Relaxed structures: LiGaSe2

One point defect at a time was put into LiGaSe2: Li vacancy; Ga-on-Li antisite; Se vacancy (next to 1 Ga and 3 Li). The perfect cell has 28 atoms. Its lattice was held, and the atoms relaxed.

A neutral Li vacancy in LiGaSe2 (R3m), 28-atom cell, spin-polarized, relaxed in PBE (GPAW):
{"group": "R3", "cell": {"a": 10.728, "c": 20.379}, "sites": [["Ga", "3a", 0, 0, 0.5225], ["Ga", "9b", 0.0472, 0.813, 0.1892], ["Ga", "9b", 0.1446, 0.4308, 0.5218], ["Li", "9b", 0.0587, 0.8111, 0.6676], ["Li", "9b", 0.1434, 0.4189, 0.0018], ["Se", "3a", 0, 0, 0.1343], ["Se", "3a", 0, 0, 0.6369], ["Se", "9b", 0.0486, 0.8078, 0.8017], ["Se", "9b", 0.0564, 0.8136, 0.3035], ["Se", "9b", 0.1417, 0.4283, 0.1368], ["Se", "9b", 0.1642, 0.458, 0.6354]]}

A neutral Ga-on-Li antisite in LiGaSe2 (R3m), 28-atom cell, relaxed in PBE (GPAW):
{"group": "R3", "cell": {"a": 10.728, "c": 20.379}, "sites": [["Ga", "3a", 0, 0, 0.5222], ["Ga", "3a", 0, 0, 0.9986], ["Ga", "9b", 0.0432, 0.8024, 0.1876], ["Ga", "9b", 0.1356, 0.4175, 0.5164], ["Li", "9b", 0.044, 0.8076, 0.6733], ["Li", "9b", 0.1554, 0.4318, 0.0043], ["Se", "3a", 0, 0, 0.1348], ["Se", "3a", 0, 0, 0.6367], ["Se", "9b", 0.0492, 0.8146, 0.8047], ["Se", "9b", 0.057, 0.8147, 0.3016], ["Se", "9b", 0.1428, 0.4298, 0.6368], ["Se", "9b", 0.1633, 0.4318, 0.1341]]}

A neutral Se vacancy (next to 1 Ga and 3 Li) in LiGaSe2 (R3m), 28-atom cell, relaxed in PBE (GPAW):
{"group": "R3", "cell": {"a": 10.728, "c": 20.379}, "sites": [["Ga", "3a", 0, 0, 0.1202], ["Ga", "9b", 0.056, 0.8148, 0.7569], ["Ga", "9b", 0.1358, 0.4243, 0.0907], ["Li", "3a", 0, 0, 0.5702], ["Li", "9b", 0.0511, 0.8024, 0.2448], ["Li", "9b", 0.1519, 0.4273, 0.5734], ["Se", "3a", 0, 0, 0.706], ["Se", "9b", 0.0443, 0.8074, 0.3738], ["Se", "9b", 0.0599, 0.8133, 0.8714], ["Se", "9b", 0.1391, 0.4246, 0.205], ["Se", "9b", 0.1408, 0.4268, 0.7055]]}
